Relaxed structures: Sc3CoC4

A uniaxial stress strained Sc3CoC4 along [100]. Positive strain is tensile. The atoms and the rest of the lattice relaxed, so that the only stress is the imposed one.

Sc3CoC4 (Immm), -1% uniaxial strain along [100], relaxed in r2SCAN (VASP):
{"group": "Immm", "cell": {"a": 3.406, "b": 4.334, "c": 11.969}, "sites": [["C", "8l", 0, 0.1673, 0.3764], ["Co", "2b", 0, 0.5, 0.5], ["Sc", "2d", 0, 0.5, 0], ["Sc", "4i", 0, 0, 0.1881]]}

Sc3CoC4 (Immm), -1% uniaxial strain along [100], relaxed in PBEsol (VASP):
{"group": "Immm", "cell": {"a": 3.373, "b": 4.303, "c": 11.865}, "sites": [["C", "8l", 0, 0.1686, 0.3772], ["Co", "2b", 0, 0.5, 0.5], ["Sc", "2d", 0, 0.5, 0], ["Sc", "4i", 0, 0, 0.1883]]}

Sc3CoC4 (Immm), -1% uniaxial strain along [100], relaxed in LDA (CP2K):
{"group": "Immm", "cell": {"a": 3.338, "b": 4.266, "c": 11.753}, "sites": [["C", "8l", 0, 0.1686, 0.3771], ["Co", "2b", 0, 0.5, 0.5], ["Sc", "2d", 0, 0.5, 0], ["Sc", "4i", 0, 0, 0.1884]]}

Sc3CoC4 (Immm), -2% uniaxial strain along [100], relaxed in r2SCAN (VASP):
{"group": "Immm", "cell": {"a": 3.372, "b": 4.346, "c": 11.993}, "sites": [["C", "8l", 0, 0.1668, 0.3761], ["Co", "2b", 0, 0.5, 0.5], ["Sc", "2d", 0, 0.5, 0], ["Sc", "4i", 0, 0, 0.188]]}

Sc3CoC4 (Immm), -2% uniaxial strain along [100], relaxed in PBEsol (VASP):
{"group": "Immm", "cell": {"a": 3.339, "b": 4.317, "c": 11.887}, "sites": [["C", "8l", 0, 0.1681, 0.377], ["Co", "2b", 0, 0.5, 0.5], ["Sc", "2d", 0, 0.5, 0], ["Sc", "4i", 0, 0, 0.1883]]}

Sc3CoC4 (Immm), -2% uniaxial strain along [100], relaxed in LDA (CP2K):
{"group": "Immm", "cell": {"a": 3.304, "b": 4.28, "c": 11.775}, "sites": [["C", "8l", 0, 0.1681, 0.3769], ["Co", "2b", 0, 0.5, 0.5], ["Sc", "2d", 0, 0.5, 0], ["Sc", "4i", 0, 0, 0.1884]]}

Sc3CoC4 (Immm), -3% uniaxial strain along [100], relaxed in r2SCAN (VASP):
{"group": "Immm", "cell": {"a": 3.337, "b": 4.361, "c": 12.017}, "sites": [["C", "8l", 0, 0.1663, 0.3759], ["Co", "2b", 0, 0.5, 0.5], ["Sc", "2d", 0, 0.5, 0], ["Sc", "4i", 0, 0, 0.188]]}

Sc3CoC4 (Immm), -3% uniaxial strain along [100], relaxed in PBEsol (VASP):
{"group": "Immm", "cell": {"a": 3.305, "b": 4.332, "c": 11.911}, "sites": [["C", "8l", 0, 0.1676, 0.3767], ["Co", "2b", 0, 0.5, 0.5], ["Sc", "2d", 0, 0.5, 0], ["Sc", "4i", 0, 0, 0.1883]]}

Sc3CoC4 (Immm), -3% uniaxial strain along [100], relaxed in LDA (CP2K):
{"group": "Immm", "cell": {"a": 3.27, "b": 4.295, "c": 11.797}, "sites": [["C", "8l", 0, 0.1675, 0.3767], ["Co", "2b", 0, 0.5, 0.5], ["Sc", "2d", 0, 0.5, 0], ["Sc", "4i", 0, 0, 0.1884]]}

Sc3CoC4 (Immm), -3% uniaxial strain along [100], other dimensions held, relaxed in r2SCAN (VASP):
{"group": "Immm", "cell": {"a": 3.337, "b": 4.322, "c": 11.944}, "sites": [["C", "8l", 0, 0.1675, 0.376], ["Co", "2b", 0, 0.5, 0.5], ["Sc", "2d", 0, 0.5, 0], ["Sc", "4i", 0, 0, 0.1883]]}

Sc3CoC4 (Immm), -3% uniaxial strain along [100], other dimensions held, relaxed in PBEsol (VASP):
{"group": "Immm", "cell": {"a": 3.305, "b": 4.291, "c": 11.843}, "sites": [["C", "8l", 0, 0.1688, 0.3768], ["Co", "2b", 0, 0.5, 0.5], ["Sc", "2d", 0, 0.5, 0], ["Sc", "4i", 0, 0, 0.1886]]}

Sc3CoC4 (Immm), -3% uniaxial strain along [100], other dimensions held, relaxed in LDA (CP2K):
{"group": "Immm", "cell": {"a": 3.27, "b": 4.253, "c": 11.732}, "sites": [["C", "8l", 0, 0.1688, 0.3767], ["Co", "2b", 0, 0.5, 0.5], ["Sc", "2d", 0, 0.5, 0], ["Sc", "4i", 0, 0, 0.1887]]}
